Relaxed structures: FeOF

Biaxial strain was applied to FeOF in the (001) plane. Positive strain is tensile. Indices refer to the conventional cell of the ordered crystal (Pmn21). The atoms and the rest of the lattice relaxed, so that the only stress is the imposed one.

FeOF (Pmn21), spin-polarized, relaxed in r2SCAN (VASP):
{"group": "Pmn2_1", "cell": {"a": 3.014, "b": 4.629, "c": 4.672}, "sites": [["F", "2a", 0, 0.5485, 0.6985], ["Fe", "2a", 0, 0.2072, 0.9996], ["O", "2a", 0, 0.9482, 0.3018]]}

FeOF (Pmn21), spin-polarized, relaxed in PBEsol (GPAW):
{"group": "Pmn2_1", "cell": {"a": 2.992, "b": 4.616, "c": 4.635}, "sites": [["F", "2a", 0, 0.5486, 0.7019], ["Fe", "2a", 0, 0.2064, 0.0006], ["O", "2a", 0, 0.9466, 0.2975]]}

FeOF (Pmn21), -1.2% biaxial strain in the (001) plane, spin-polarized, relaxed in r2SCAN (VASP):
{"group": "Pmn2_1", "cell": {"a": 2.977, "b": 4.576, "c": 4.744}, "sites": [["F", "2a", 0, 0.0417, 0.6915], ["Fe", "2a", 0, 0.7067, 0.002], ["O", "2a", 0, 0.4545, 0.3066]]}

FeOF (Pmn21), -1.2% biaxial strain in the (001) plane, spin-polarized, relaxed in PBEsol (GPAW):
{"group": "Pmn2_1", "cell": {"a": 2.956, "b": 4.564, "c": 4.708}, "sites": [["F", "2a", 0, 0.0416, 0.6948], ["Fe", "2a", 0, 0.7059, 0.0029], ["O", "2a", 0, 0.4528, 0.3023]]}

FeOF (Pmn21), -2.4% biaxial strain in the (001) plane, spin-polarized, relaxed in r2SCAN (VASP):
{"group": "Pmn2_1", "cell": {"a": 2.941, "b": 4.52, "c": 4.816}, "sites": [["F", "2a", 0, 0.0343, 0.6841], ["Fe", "2a", 0, 0.7061, 0.0043], ["O", "2a", 0, 0.4615, 0.3116]]}

FeOF (Pmn21), -2.4% biaxial strain in the (001) plane, spin-polarized, relaxed in PBEsol (GPAW):
{"group": "Pmn2_1", "cell": {"a": 2.92, "b": 4.509, "c": 4.783}, "sites": [["F", "2a", 0, 0.5329, 0.6862], ["Fe", "2a", 0, 0.2053, 0.0053], ["O", "2a", 0, 0.9609, 0.3085]]}

FeOF (Pmn21), -3.6% biaxial strain in the (001) plane, spin-polarized, relaxed in r2SCAN (VASP):
{"group": "Pmn2_1", "cell": {"a": 2.905, "b": 4.465, "c": 4.884}, "sites": [["F", "2a", 0, 0.5273, 0.6776], ["Fe", "2a", 0, 0.2055, 0.0064], ["O", "2a", 0, 0.9684, 0.316]]}

FeOF (Pmn21), -3.6% biaxial strain in the (001) plane, spin-polarized, relaxed in PBEsol (GPAW):
{"group": "Pmn2_1", "cell": {"a": 2.884, "b": 4.454, "c": 4.85}, "sites": [["F", "2a", 0, 0.0247, 0.6791], ["Fe", "2a", 0, 0.7047, 0.0073], ["O", "2a", 0, 0.4686, 0.3136]]}

FeOF (Pmn21), -3.6% biaxial strain in the (001) plane, other dimensions held, spin-polarized, relaxed in r2SCAN (VASP):
{"group": "Pmn2_1", "cell": {"a": 2.905, "b": 4.465, "c": 4.671}, "sites": [["F", "2a", 0, 0.023, 0.6789], ["Fe", "2a", 0, 0.7105, 0.0031], ["O", "2a", 0, 0.4708, 0.318]]}

FeOF (Pmn21), -3.6% biaxial strain in the (001) plane, other dimensions held, spin-polarized, relaxed in PBEsol (GPAW):
{"group": "Pmn2_1", "cell": {"a": 2.884, "b": 4.454, "c": 4.634}, "sites": [["F", "2a", 0, 0.0216, 0.6818], ["Fe", "2a", 0, 0.7094, 0.0039], ["O", "2a", 0, 0.4699, 0.3143]]}
